Relaxed structures: SnGe9

In SnGe9, every Sn atom was replaced by Si or Pb. Each began in the structure of SnGe9, and the atoms and the lattice relaxed within its symmetry.

SnGe9 (R3m), relaxed in r2SCAN:
{"group": "R3m", "cell": {"a": 4.081, "c": 50.018}, "sites": [["Ge", "3a", 0, 0, 0.0466], ["Ge", "3a", 0, 0, 0.2008], ["Ge", "3a", 0, 0, 0.25], ["Ge", "3a", 0, 0, 0.4531], ["Ge", "3a", 0, 0, 0.5992], ["Ge", "3a", 0, 0, 0.6484], ["Ge", "3a", 0, 0, 0.8024], ["Ge", "3a", 0, 0, 0.8516], ["Ge", "3a", 0, 0, 0.9977], ["Sn", "3a", 0, 0, 0.4002]]}

SnGe9 (R3m), relaxed in HSE06:
{"group": "R3m", "cell": {"a": 4.084, "c": 50.105}, "sites": [["Ge", "3a", 0, 0, 0.0022], ["Ge", "3a", 0, 0, 0.1485], ["Ge", "3a", 0, 0, 0.1977], ["Ge", "3a", 0, 0, 0.3514], ["Ge", "3a", 0, 0, 0.4007], ["Ge", "3a", 0, 0, 0.5471], ["Ge", "3a", 0, 0, 0.75], ["Ge", "3a", 0, 0, 0.7992], ["Ge", "3a", 0, 0, 0.9532], ["Sn", "3a", 0, 0, 0.5999]]}

SiGe9 (R3m), relaxed in r2SCAN:
{"group": "R3m", "cell": {"a": 3.994, "c": 48.909}, "sites": [["Ge", "3a", 0, 0, 0.1504], ["Ge", "3a", 0, 0, 0.2006], ["Ge", "3a", 0, 0, 0.3496], ["Ge", "3a", 0, 0, 0.3998], ["Ge", "3a", 0, 0, 0.5509], ["Ge", "3a", 0, 0, 0.75], ["Ge", "3a", 0, 0, 0.8002], ["Ge", "3a", 0, 0, 0.9491], ["Ge", "3a", 0, 0, 0.9994], ["Si", "3a", 0, 0, 0.6]]}

SiGe9 (R3m), relaxed in HSE06:
{"group": "R3m", "cell": {"a": 4.001, "c": 48.995}, "sites": [["Ge", "3a", 0, 0, 0.0006], ["Ge", "3a", 0, 0, 0.051], ["Ge", "3a", 0, 0, 0.1998], ["Ge", "3a", 0, 0, 0.25], ["Ge", "3a", 0, 0, 0.4491], ["Ge", "3a", 0, 0, 0.6002], ["Ge", "3a", 0, 0, 0.6504], ["Ge", "3a", 0, 0, 0.7994], ["Ge", "3a", 0, 0, 0.8496], ["Si", "3a", 0, 0, 0.4]]}

PbGe9 (R3m), relaxed in r2SCAN:
{"group": "R3m", "cell": {"a": 4.1, "c": 50.65}, "sites": [["Ge", "3a", 0, 0, 0.0035], ["Ge", "3a", 0, 0, 0.1477], ["Ge", "3a", 0, 0, 0.1964], ["Ge", "3a", 0, 0, 0.3525], ["Ge", "3a", 0, 0, 0.4012], ["Ge", "3a", 0, 0, 0.5453], ["Ge", "3a", 0, 0, 0.7501], ["Ge", "3a", 0, 0, 0.7988], ["Ge", "3a", 0, 0, 0.9553], ["Pb", "3a", 0, 0, 0.5991]]}

PbGe9 (R3m), relaxed in HSE06:
{"group": "R3m", "cell": {"a": 4.107, "c": 50.554}, "sites": [["Ge", "3a", 0, 0, 0.0032], ["Ge", "3a", 0, 0, 0.1478], ["Ge", "3a", 0, 0, 0.1968], ["Ge", "3a", 0, 0, 0.3522], ["Ge", "3a", 0, 0, 0.4011], ["Ge", "3a", 0, 0, 0.5457], ["Ge", "3a", 0, 0, 0.7501], ["Ge", "3a", 0, 0, 0.7989], ["Ge", "3a", 0, 0, 0.9548], ["Pb", "3a", 0, 0, 0.5994]]}
